Relaxed structures: LaAlO3

One point defect at a time was put into LaAlO3: La-on-Al antisite; La vacancy; Al-on-La antisite. The perfect cell has 40 atoms. Its lattice was held, and the atoms relaxed.

A neutral La-on-Al antisite in LaAlO3 (R-3c), 40-atom cell, relaxed in PBEsol (VASP):
{"group": "R-3", "cell": {"a": 10.706, "c": 13.045}, "sites": [["Al", "3a", 0, 0, 0], ["Al", "9d", 0, 0.5, 0.5], ["Al", "9e", 0, 0.5, 0], ["La", "3b", 0, 0, 0.5], ["La", "6c", 0, 0, 0.248], ["La", "18f", 0.0153, 0.511, 0.7503], ["O", "18f", 0.0103, 0.2801, 0.2353], ["O", "18f", 0.0139, 0.2286, 0.7395], ["O", "18f", 0.0454, 0.1877, 0.4073], ["O", "18f", 0.0751, 0.9096, 0.9172]]}

A neutral La vacancy in LaAlO3 (R-3c), 40-atom cell, spin-polarized, relaxed in PBEsol (VASP):
{"group": "R32", "cell": {"a": 10.706, "c": 13.045}, "sites": [["Al", "6c", 0, 0, 0.2544], ["Al", "18f", 0.0053, 0.5025, 0.2486], ["La", "3a", 0, 0, 0], ["La", "9d", 0, 0.5001, 0], ["La", "9e", 0, 0.5004, 0.5], ["O", "9d", 0, 0.2457, 0], ["O", "9d", 0, 0.7488, 0], ["O", "9e", 0, 0.2616, 0.5], ["O", "9e", 0, 0.7427, 0.5], ["O", "18f", 0.0804, 0.9146, 0.1659], ["O", "18f", 0.0836, 0.173, 0.6728]]}

A neutral Al-on-La antisite in LaAlO3 (R-3c), 40-atom cell, relaxed in PBEsol (VASP):
{"group": "R3", "cell": {"a": 10.706, "c": 13.045}, "sites": [["Al", "3a", 0, 0, 0.3507], ["Al", "3a", 0, 0, 0.6591], ["Al", "3a", 0, 0, 0.8581], ["Al", "9b", 0.0077, 0.5026, 0.3494], ["Al", "9b", 0.1699, 0.3433, 0.1837], ["La", "3a", 0, 0, 0.1023], ["La", "9b", 0.0108, 0.5034, 0.1012], ["La", "9b", 0.1655, 0.3372, 0.9328], ["O", "9b", 0.0045, 0.2808, 0.5958], ["O", "9b", 0.0464, 0.1545, 0.7621], ["O", "9b", 0.0565, 0.6714, 0.77], ["O", "9b", 0.0647, 0.8939, 0.2632], ["O", "9b", 0.1041, 0.4361, 0.7653], ["O", "9b", 0.1456, 0.6712, 0.2714], ["O", "9b", 0.1701, 0.1137, 0.9345], ["O", "9b", 0.1734, 0.0688, 0.422]]}
